HfGaGe (Imma)

HfGaGe was built from HfGaAl (Imma) by replacing Al by Ge.

How was it computed?
The geometry is from r2SCAN (500 eV cutoff) under symmetry constraints. Values from PBEsol follow a separate relaxation.

Computing times, on virtual CPUs of a shared AMD EPYC server
Method | k-points | One run
r2SCAN | 10×10×10 | 1.8 min on 1 CPU
PBEsol | 10×10×10 | 84 s on 1 CPU
r2SCAN+SOC | 10×10×10 | 2.2 min on 2 CPUs
HSE06 | 8×8×8 | 53 s on 8 CPUs
HISS | 8×8×8 | 60 s on 8 CPUs
One run is the wall time to compute the 6-atom cell from scratch, at fixed geometry with those k-points, plus any analysis of its bands, orbitals and charges, which differs between methods.

A machine-learned potential finds that this structure, once disturbed, distorts and gains at least 182 meV per atom. The plasma energy is the unscreened one, from the bands' slopes on the Fermi surface, which was sampled on a fine grid of its own, and not on the k-mesh. It is not the plasmon's energy, which is shifted by transitions between bands. Among metals that have been measured, Drude fits to optical data mostly come within 10% of such values for simple and noble metals. They are up to about 40% lower for transition metals and their compounds, and lower still for strongly correlated ones. The mean over directions is a root mean square. Spin-orbit coupling can matter with Hf: in tests on metals with 5d elements, it lowered the plasma energy by 5% typically and 17% at most. The product ρλ of resistivity and mean free path follows from the Fermi surface alone, which was sampled on a fine grid of its own, and not on the k-mesh. It assumes one mean free path λ for all electrons, and gives neither ρ nor λ by itself. The smaller it is, the less resistivity a thin film's or wire's surfaces add. As a guide to real films it is rough: among metals that have been measured, fits to resistivity against thickness match it for some, and are larger for most, at times tenfold. The mean over directions is a harmonic one. Spin-orbit coupling can matter with Hf: in tests on W and Pt, it raised ρλ by 10 to 25%.

What does the calculation predict?
Formation energy (eV/atom): r2SCAN gives −0.101, PBEsol gives −0.183
Volume per atom (Å³): r2SCAN gives 17.61, PBEsol gives 17.20
Drude plasma energy (mean over directions), in eV: r2SCAN gives 4.72, PBEsol gives 5.11
Resistivity times mean free path, ρλ (mean over directions), in 10⁻¹⁶ Ω m²: r2SCAN gives 13.0, PBEsol gives 10.3

It has no band gap in r2SCAN. It has none in HSE06 or HISS either. The machine-learned potential PET-OMat-S has no result, as it relaxes the crystal to another structure.

What is known of its stability?
At 0 K, PBEsol finds it unstable, with imaginary vibration at the zone centre (down to 78i cm⁻¹).

Where are the atoms?
{"space_group": "Imma (No. 74)", "abc_angstrom": [4.918, 6.01, 7.147], "angles": [90, 90, 90], "sites": [["Ge", "4a", 0, 0, 0], ["Ga", "4d", 0.25, 0.25, 0.75], ["Hf", "4e", 0, 0.25, 0.3863]]}